Relaxed structures: Cd4Te3Se

In Cd4Te3Se, one Se atom in 4 was replaced by P, I or Bi. All runs used one cell of 32 atoms, in which the atoms and the lattice relaxed.

Cd4Te3Se (P-43m), relaxed in rSCAN (VASP):
{"group": "P-43m", "cell": {"a": 6.453}, "sites": [["Cd", "4e", 0.2588, 0.2588, 0.2588], ["Se", "1b", 0.5, 0.5, 0.5], ["Te", "3d", 0, 0, 0.5]]}

P substituting for Se in Cd4Te3Se (P-43m), 1 in 4, relaxed in PBEsol (VASP):
{"group": "I-43m", "cell": {"a": 12.737}, "sites": [["Cd", "8c", 0.113, 0.113, 0.887], ["Cd", "24g", 0.1205, 0.1205, 0.3778], ["P", "2a", 0, 0, 0], ["Se", "6b", 0, 0, 0.5], ["Te", "24g", 0.0026, 0.2492, 0.7508]]}

P substituting for Se in Cd4Te3Se (P-43m), 1 in 4, relaxed in rSCAN (VASP):
{"group": "I-43m", "cell": {"a": 12.863}, "sites": [["Cd", "8c", 0.1128, 0.1128, 0.8872], ["Cd", "24g", 0.1205, 0.1205, 0.378], ["P", "2a", 0, 0, 0], ["Se", "6b", 0, 0, 0.5], ["Te", "24g", 0.0023, 0.2492, 0.7508]]}

I substituting for Se in Cd4Te3Se (P-43m), 1 in 4, relaxed in PBEsol (VASP):
{"group": "I-43m", "cell": {"a": 12.899}, "sites": [["Cd", "8c", 0.1371, 0.1371, 0.8629], ["Cd", "24g", 0.1188, 0.3806, 0.6194], ["I", "2a", 0, 0, 0], ["Se", "6b", 0, 0, 0.5], ["Te", "24g", 0.0031, 0.2525, 0.2525]]}

I substituting for Se in Cd4Te3Se (P-43m), 1 in 4, relaxed in rSCAN (VASP):
{"group": "I-43m", "cell": {"a": 13.034}, "sites": [["Cd", "8c", 0.138, 0.138, 0.862], ["Cd", "24g", 0.1188, 0.381, 0.619], ["I", "2a", 0, 0, 0], ["Se", "6b", 0, 0, 0.5], ["Te", "24g", 0.0028, 0.2527, 0.2527]]}

Bi substituting for Se in Cd4Te3Se (P-43m), 1 in 4, relaxed in PBEsol (VASP):
{"group": "I-43m", "cell": {"a": 12.843}, "sites": [["Bi", "2a", 0, 0, 0], ["Cd", "8c", 0.1268, 0.1268, 0.8732], ["Cd", "24g", 0.1192, 0.1192, 0.3784], ["Se", "6b", 0, 0, 0.5], ["Te", "24g", 0.0001, 0.2526, 0.7474]]}

Bi substituting for Se in Cd4Te3Se (P-43m), 1 in 4, relaxed in rSCAN (VASP):
{"group": "I-43m", "cell": {"a": 12.973}, "sites": [["Bi", "2a", 0, 0, 0], ["Cd", "8c", 0.1267, 0.1267, 0.8733], ["Cd", "24g", 0.1191, 0.1191, 0.3785], ["Se", "6b", 0, 0, 0.5], ["Te", "24g", 0.0001, 0.2527, 0.7473]]}
